Relaxed structures: Ge3Si

In Ge3Si, one Si atom in 8 (site 1 of 2) was replaced by B, C or Al. All runs used one cell of 32 atoms, in which the atoms and the lattice relaxed.

Ge3Si (P3m1), relaxed in PBE (GPAW):
{"group": "P3m1", "cell": {"a": 4.014, "c": 13.153}, "sites": [["Ge", "1a", 0, 0, 0.0914], ["Ge", "1a", 0, 0, 0.4112], ["Ge", "1a", 0, 0, 0.9022], ["Ge", "1b", "1/3", "2/3", 0.156], ["Ge", "1b", "1/3", "2/3", 0.3463], ["Ge", "1c", "2/3", "1/3", 0.6556], ["Si", "1a", 0, 0, 0.5952], ["Si", "1c", "2/3", "1/3", 0.8421]]}

B substituting for Si (site 1 of 2) in Ge3Si (P3m1), 1 in 8, relaxed in PBE (GPAW):
{"group": "P3m1", "cell": {"a": 7.943, "c": 13.078}, "sites": [["B", "1a", 0, 0, 0.4042], ["Ge", "1a", 0, 0, 0.0975], ["Ge", "1a", 0, 0, 0.567], ["Ge", "1a", 0, 0, 0.9096], ["Ge", "1b", "1/3", "2/3", 0.6534], ["Ge", "1b", "1/3", "2/3", 0.843], ["Ge", "1c", "2/3", "1/3", 0.3473], ["Ge", "3d", 0.0011, 0.5005, 0.1006], ["Ge", "3d", 0.1517, 0.3034, 0.3508], ["Ge", "3d", 0.3255, 0.1627, 0.6507], ["Ge", "3d", 0.3319, 0.166, 0.8411], ["Ge", "3d", 0.5002, 0.0003, 0.9102], ["Ge", "3d", 0.5009, 0.0019, 0.5865], ["Si", "1c", "2/3", "1/3", 0.1607], ["Si", "3d", 0.0043, 0.5021, 0.4028], ["Si", "3d", 0.1651, 0.3301, 0.163]]}

C substituting for Si (site 1 of 2) in Ge3Si (P3m1), 1 in 8, relaxed in PBE (GPAW):
{"group": "P3m1", "cell": {"a": 7.951, "c": 13.012}, "sites": [["C", "1a", 0, 0, 0.4044], ["Ge", "1a", 0, 0, 0.0959], ["Ge", "1a", 0, 0, 0.5646], ["Ge", "1a", 0, 0, 0.9079], ["Ge", "1b", "1/3", "2/3", 0.6542], ["Ge", "1b", "1/3", "2/3", 0.8445], ["Ge", "1c", "2/3", "1/3", 0.3475], ["Ge", "3d", 0.0005, 0.5003, 0.1015], ["Ge", "3d", 0.1502, 0.3004, 0.3515], ["Ge", "3d", 0.3262, 0.1631, 0.6482], ["Ge", "3d", 0.3308, 0.1654, 0.8407], ["Ge", "3d", 0.5003, 0.0006, 0.5884], ["Ge", "3d", 0.5003, 0.0007, 0.9093], ["Si", "1c", "2/3", "1/3", 0.1608], ["Si", "3d", 0.0006, 0.5003, 0.4047], ["Si", "3d", 0.1639, 0.3279, 0.1625]]}

Al substituting for Si (site 1 of 2) in Ge3Si (P3m1), 1 in 8, relaxed in PBE (GPAW):
{"group": "P3m1", "cell": {"a": 8.034, "c": 13.223}, "sites": [["Al", "1a", 0, 0, 0.4044], ["Ge", "1a", 0, 0, 0.0989], ["Ge", "1a", 0, 0, 0.5904], ["Ge", "1a", 0, 0, 0.91], ["Ge", "1b", "1/3", "2/3", 0.6532], ["Ge", "1b", "1/3", "2/3", 0.843], ["Ge", "1c", "2/3", "1/3", 0.3447], ["Ge", "3d", 0.0001, 0.5001, 0.9098], ["Ge", "3d", 0.0002, 0.5001, 0.0974], ["Ge", "3d", 0.1679, 0.3358, 0.3432], ["Ge", "3d", 0.3325, 0.1662, 0.6554], ["Ge", "3d", 0.3345, 0.1673, 0.844], ["Ge", "3d", 0.5004, 0.0009, 0.5874], ["Si", "1c", "2/3", "1/3", 0.1583], ["Si", "3d", 0.0033, 0.5017, 0.403], ["Si", "3d", 0.1678, 0.3357, 0.1588]]}
